Orthorhombic Ba4Fe2In2O9 from first principles

The starting structure is that of Ba4Sc2Cu2O9 (Fmmm), with Cu replaced by Fe, and Sc replaced by In.

VASP relaxed the atoms and the lattice in PBE+U, with PBE PAW potentials (O, Fe_pv, In_d, Ba_sv_GW), a 520 eV cutoff, Gaussian smearing of 0.05 eV, U = 5.3 eV on Fe d and 4×4×4 k-points along the computed cell's own vectors. r2SCAN was run once at that geometry, with no U, from the same starting spins. The spins are collinear and spin–orbit coupling is left out, so no moment has an orbital part. An atom's moment is the part within a sphere round it, so the atoms' moments needn't add up to the cell's. In a test, such moments on V to Ni lay typically 0.2 to 0.4 μB from measured ordered moments. In a test, a search of spin orders like the one below ended with antiparallel spins for three in four known antiferromagnets, and with parallel ones for seven in eight ferromagnets.

Computing times, on virtual CPUs of a shared Intel Xeon server
Method | k-points | Work | Runs | Total CPU time
PBE+U (VASP) | 4×4×4 | 1 cell of 17 atoms, relaxed | 5 | 2.2 h
r2SCAN (VASP) | 4×4×4 | 1 cell of 17 atoms, fixed geometry | 1 | 67 min
A total includes any relaxation, mostly from another method's geometry, and further runs for band edges, spin states, other properties or references, whose cells and meshes can differ.

The PBE+U formation energy is against the pure elements, each relaxed by the same method but with no U on Fe. It includes the fitted corrections of Wang et al. (2021) that the Materials Project uses: −0.687 eV for each O and −2.256 eV for each Fe. In a test on known compounds, such values lay typically 0.05 eV per atom from measured enthalpies, and over 0.18 in one case of ten. It doesn't show whether the crystal is stable against other compounds.

Net spin moment of the 17-atom cell: PBE+U gives 0.00 μB, r2SCAN gives 0.00 μB
Formation energy: PBE+U gives −2.359 eV/atom
Volume: PBE+U gives 17.50 Å³ per atom

In PBE+U the state given has antiparallel spins that cancel, and a gap at the computed k-points. Its spins started with sizes of 5 μB on Fe. The crystal was first relaxed from a start with parallel spins, and one other pattern of signs was then tried at that geometry. That lay 49 meV per atom of Fe below the first state, so it was relaxed in its turn and is the one given. The first had parallel spins, with a net moment of 8.00 μB for this cell. An order that wasn't tried may lie lower. The relaxation kept the symmetry of the atoms and their starting spins. Any distortions of under 0.02 Å were then averaged out.

The crystal is orthorhombic (Fmmm). Its 17-atom cell in JSON:
{"lattice_angstrom": [[0.0, 4.3555, 8.0793], [4.2278, 0.0, 8.0793], [4.2278, 4.3555, 0.0]], "species": ["O", "O", "O", "O", "O", "O", "O", "O", "O", "Fe", "Fe", "In", "In", "Ba", "Ba", "Ba", "Ba"], "fractional": [[0.9066, 0.3106, 0.6894], [0.3106, 0.9066, 0.0934], [0.6894, 0.0934, 0.9066], [0.0934, 0.6894, 0.3106], [0.7343, 0.7343, 0.2657], [0.2657, 0.2657, 0.7343], [0.25, 0.25, 0.25], [0.75, 0.75, 0.75], [0.5, 0.5, 0.5], [0.7195, 0.2805, 0.7195], [0.2805, 0.7195, 0.2805], [0.5, 0.0, 0.0], [0.0, 0.5, 0.5], [0.8912, 0.3782, 0.1088], [0.3782, 0.8912, 0.6218], [0.6218, 0.1088, 0.3782], [0.1088, 0.6218, 0.8912]]}

Spin moments in μB, in the same order of atoms:
PBE+U: 0.06 −0.06 0.06 −0.06 0.00 0.00 0.00 0.00 0.00 3.64 −3.64 0.00 0.00 0.00 0.00 0.00 0.00
r2SCAN: 0.13 −0.13 0.13 −0.13 0.00 0.00 0.00 0.00 0.00 3.47 −3.47 0.00 0.00 0.00 0.00 0.00 0.00